Monoclinic SiSe2F5 from first principles

The starting structure is a calculated one from the Alexandria database (agm005954438).

r2SCAN+D3(BJ): meta-GGA DFT (our DFT code), gave the structure
rVV10: plane-wave DFT (our DFT code), relaxed for itself

Computing times, on virtual CPUs of a shared AMD EPYC server
Method | k-points | One run
r2SCAN+D3(BJ) (our DFT code) | 11×8×11 | 2.7 min on 1 CPU
rVV10 (our DFT code) | 11×8×11 | 93 s on 1 CPU
MS-B86bl (VASP) | 11×8×11 | not given
r2SCAN+D4 (VASP) | 11×8×11 | not given
HSE06+D3(BJ) (our DFT code) | 9×7×9 | 50 s on 8 CPUs
One run is the wall time to compute the 8-atom cell from scratch, at fixed geometry with those k-points, plus any analysis of its bands, orbitals and charges, which differs between methods.

The density of states is a broadened average over interpolated bands, and can be 20% or more from the value at the Fermi level itself.

data_SiSe2F5
_symmetry_space_group_name_H-M 'C2/m'
_symmetry_Int_Tables_number 12
_cell_length_a 13.641
_cell_length_b 3.516
_cell_length_c 5.24
_cell_angle_alpha 90
_cell_angle_beta 95.01
_cell_angle_gamma 90
loop_
_atom_site_label
_atom_site_fract_x
_atom_site_fract_y
_atom_site_fract_z
F1 0 0.5 0
F2 0.0551 0 0.2967
F3 0.1087 0 0.8845
Si1 0 0 0
Se1 0.3072 0 0.5186

At 0 K, r2SCAN+D3(BJ) finds no imaginary vibration at the zone centre.

Formation energy (eV/atom): r2SCAN+D3(BJ) gives −2.335, rVV10 gives −2.215
Volume per atom (Å³): r2SCAN+D3(BJ) gives 15.65, rVV10 gives 16.14
Bulk modulus (GPa): rVV10 gives 36
Density of states within 0.4 eV of E_F (states/eV per atom): r2SCAN+D3(BJ) gives 0.12, rVV10 gives 0.16
Shear modulus (GPa): rVV10 gives 17

It has no band gap in r2SCAN+D3(BJ), and the states at the Fermi level are mainly Se p. It has none in HSE06+D3(BJ) either.